Monoclinic Ca2Al4SeS7 from first principles

This crystal was derived from CaAl2Se4 (Cccm) by replacing 87.5% of the Se by S in an ordered pattern.

Our DFT code relaxed the cell in r2SCAN, with our DFT code's soft PAW datasets, plane waves to 500 eV, Gaussian smearing of 0.02 eV. That geometry also served for the hybrid HSE06 (VASP). A copy was also relaxed with PBEsol (our DFT code).

Computing times, on virtual CPUs of a shared AMD EPYC server
Method | k-points | One run
r2SCAN (our DFT code) | 5×5×3 | 98 s on 1 CPU
PBEsol (our DFT code) | 5×5×3 | 56 s on 1 CPU
TPSS (VASP) | 5×5×3 | not given
HISS (our DFT code) | 3×3×2 | 89 s on 1 CPU
HSE06 (VASP) | 3×3×2 | not given
One run is the wall time to compute the 14-atom cell from scratch, at fixed geometry with those k-points, plus any analysis of its bands, orbitals and charges, which differs between methods.

The formation energy's elemental references include the S8 molecule.

The crystal is monoclinic, Pm (No. 6), with a = 5.932 Å, b = 10.225 Å, c = 5.974 Å, β = 119.8°. Its sites are Al 1a (0.522, 0, 0.264), 1a (0.472, 0, 0.736), 1b (0.471, 1/2, 0.737), 1b (0.520, 1/2, 0.251); Ca 2c (0.002, 0.2469, 0.009); S 2c (0.498, 0.1664, 0.500), 2c (0.499, 0.3322, 0.996), 1a (0.826, 0, 0.143), 1a (0.168, 0, 0.857), 1b (0.172, 1/2, 0.315); Se 1b (0.851, 1/2, 0.687). Ca has 7 S at 2.99 to 3.14 and 1 Se at 3.08 Å.

Property | r2SCAN | HSE06 | PBEsol
Band gap (eV) | 3.94 | 4.66 | 3.38
Formation energy (eV/atom) | −1.614 | n/a | −1.406
Volume per atom (Å³) | 22.47 | n/a | 21.62
Mean static permittivity | 10.3 | n/a | 10.6
Bulk modulus (GPa) | n/a | n/a | 43
Harmonic-mean electron mass (m_e) | 0.813 | n/a | n/a

In r2SCAN the gap is indirect; the valence edge is mainly S p and Se p.

At 0 K, r2SCAN finds no imaginary vibration at the zone centre. Its r2SCAN energy of mixing from CaAl2Se4 and CaAl2S4 in the Cccm structure is +5 meV/atom.